Relaxed structures: TaWMo2Si8

One point defect at a time was put into TaWMo2Si8: Si vacancy (next to 4 Mo, 5 Si and 1 Ta); Ta-on-Si antisite (next to 4 Mo, 5 Si and 1 Ta); O interstitial. The perfect cell has 24 atoms. Its lattice was held, and the atoms relaxed.

TaWMo2Si8 (Pmmm), relaxed in PBEsol (Quantum ESPRESSO):
{"group": "Pmmm", "cell": {"a": 3.201, "b": 6.426, "c": 7.904}, "sites": [["Mo", "2m", 0, 0.2518, 0], ["Si", "2s", 0.5, 0, 0.1629], ["Si", "2t", 0.5, 0.5, 0.1642], ["Si", "4u", 0, 0.2537, 0.3318], ["Ta", "1d", 0.5, 0, 0.5], ["W", "1h", 0.5, 0.5, 0.5]]}

A neutral Si vacancy (next to 4 Mo, 5 Si and 1 Ta) in TaWMo2Si8 (Pmmm), 24-atom cell, relaxed in r2SCAN (VASP):
23
Lattice="6.4305 0 0 0 -6.4546 0 -3.2152 0 -7.9035" pbc="T T T"
Si -1.608 -3.227 -6.618
Si 1.608 -3.227 -6.602
Si 1.608 0 -6.631
Si 0.013 -4.793 -5.301
Si 3.202 -4.793 -5.301
Si 0.013 -1.661 -5.301
Si 3.202 -1.661 -5.301
W 1.608 -3.227 -3.961
Ta -1.608 0 -3.957
W 4.823 -3.227 -3.944
Ta 1.608 0 -3.94
Si 0.009 -4.811 -2.61
Si 3.206 -4.811 -2.61
Si 0.009 -1.643 -2.61
Si 3.206 -1.643 -2.61
Si 1.608 -3.227 -1.288
Si 4.823 -3.227 -1.301
Si 4.823 0 -1.298
Si 1.608 0 -1.168
Mo 3.248 -4.798 -0.017
Mo 6.398 -4.798 -0.017
Mo 3.248 -1.656 -0.017
Mo 6.398 -1.656 -0.017

A neutral Si vacancy (next to 4 Mo, 5 Si and 1 Ta) in TaWMo2Si8 (Pmmm), 24-atom cell, relaxed in PBEsol (Quantum ESPRESSO):
23
Lattice="6.4011 0 0 0 -6.4265 0 -3.2005 0 -7.9037" pbc="T T T"
Si -1.6 -3.213 -6.618
Si 1.6 -3.213 -6.598
Si 1.6 0 -6.631
Si 0.001 -4.788 -5.31
Si 3.2 -4.788 -5.31
Si 0.001 -1.639 -5.31
Si 3.2 -1.639 -5.31
W 1.6 -3.213 -3.965
W 4.801 -3.213 -3.944
Ta 1.6 0 -3.94
Ta 4.801 0 -3.949
Si 0.011 -4.791 -2.608
Si 3.189 -4.791 -2.608
Si 0.011 -1.635 -2.608
Si 3.189 -1.635 -2.608
Si 1.6 -3.213 -1.286
Si 4.801 -3.213 -1.298
Si 4.801 0 -1.295
Si 1.6 0 -1.162
Mo 3.231 -4.779 -0.016
Mo 6.37 -4.779 -0.016
Mo 3.231 -1.647 -0.016
Mo 6.37 -1.647 -0.016

A neutral Ta-on-Si antisite (next to 4 Mo, 5 Si and 1 Ta) in TaWMo2Si8 (Pmmm), 24-atom cell, relaxed in r2SCAN (VASP):
24
Lattice="6.4305 0 0 0 -6.4546 0 -3.2152 0 -7.9035" pbc="T T T"
Si -1.608 -3.227 -6.593
Si 1.608 -3.227 -6.599
Ta -1.608 0 -6.596
Si 1.608 0 -6.608
Si 0.015 -4.787 -5.242
Si 3.2 -4.787 -5.242
Si 0.015 -1.668 -5.242
Si 3.2 -1.668 -5.242
W 1.608 -3.227 -3.961
W 4.823 -3.227 -3.922
Ta 1.608 0 -3.931
Ta 4.823 0 -3.933
Si 0.004 -4.822 -2.632
Si 3.211 -4.822 -2.632
Si 0.004 -1.632 -2.632
Si 3.211 -1.632 -2.632
Si 1.608 -3.227 -1.32
Si 4.823 -3.227 -1.312
Si 1.608 0 -1.338
Si 4.823 0 -1.305
Mo 3.238 -4.806 -0.03
Mo 6.408 -4.806 -0.03
Mo 3.238 -1.649 -0.03
Mo 6.408 -1.649 -0.03

A neutral Ta-on-Si antisite (next to 4 Mo, 5 Si and 1 Ta) in TaWMo2Si8 (Pmmm), 24-atom cell, relaxed in PBEsol (Quantum ESPRESSO):
24
Lattice="6.4011 0 0 0 -6.4265 0 -3.2005 0 -7.9037" pbc="T T T"
Si -1.6 -3.213 -6.593
Si 1.6 -3.213 -6.599
Ta -1.6 0 -6.605
Si 1.6 0 -6.605
Si 0.015 -4.772 -5.247
Si 3.186 -4.772 -5.247
Si 0.015 -1.655 -5.247
Si 3.186 -1.655 -5.247
W 1.6 -3.213 -3.959
W 4.801 -3.213 -3.923
Ta 1.6 0 -3.929
Ta 4.801 0 -3.939
Si 0.002 -4.804 -2.628
Si 3.198 -4.804 -2.628
Si 0.002 -1.623 -2.628
Si 3.198 -1.623 -2.628
Si 1.6 -3.213 -1.318
Si 4.801 -3.213 -1.313
Si 1.6 0 -1.333
Si 4.801 0 -1.306
Mo 3.223 -4.785 -0.029
Mo 6.378 -4.785 -0.029
Mo 3.223 -1.642 -0.029
Mo 6.378 -1.642 -0.029

A neutral O interstitial in TaWMo2Si8 (Pmmm), 24-atom cell, relaxed in r2SCAN (VASP):
{"group": "Amm2", "cell": {"a": 6.455, "b": 6.43, "c": 15.807}, "sites": [["Mo", "4c", 0.254, 0, 0.9998], ["Mo", "4c", 0.2556, 0, 0.5043], ["O", "2a", 0, 0, 0.8141], ["Si", "4c", 0.2549, 0, 0.3359], ["Si", "4c", 0.2569, 0, 0.6658], ["Si", "4c", 0.2591, 0, 0.1658], ["Si", "4c", 0.2703, 0, 0.8417], ["Si", "4d", 0, 0.2289, 0.4268], ["Si", "4d", 0, 0.2443, 0.0836], ["Si", "4e", 0.5, 0.2407, 0.4215], ["Si", "4e", 0.5, 0.248, 0.0847], ["Ta", "4d", 0, 0.2302, 0.2465], ["W", "4e", 0.5, 0.2467, 0.7536]]}

A neutral O interstitial in TaWMo2Si8 (Pmmm), 24-atom cell, relaxed in PBEsol (Quantum ESPRESSO):
{"group": "Amm2", "cell": {"a": 6.426, "b": 6.401, "c": 15.807}, "sites": [["Mo", "4c", 0.2541, 0, 0.0002], ["Mo", "4c", 0.2554, 0, 0.4958], ["O", "2a", 0, 0, 0.1856], ["Si", "4c", 0.2544, 0, 0.6638], ["Si", "4c", 0.2556, 0, 0.3341], ["Si", "4c", 0.2588, 0, 0.8345], ["Si", "4c", 0.2723, 0, 0.1579], ["Si", "4d", 0, 0.231, 0.5738], ["Si", "4d", 0, 0.2448, 0.9165], ["Si", "4e", 0.5, 0.24, 0.5783], ["Si", "4e", 0.5, 0.2484, 0.9153], ["Ta", "4d", 0, 0.2306, 0.7535], ["W", "4e", 0.5, 0.2469, 0.2465]]}
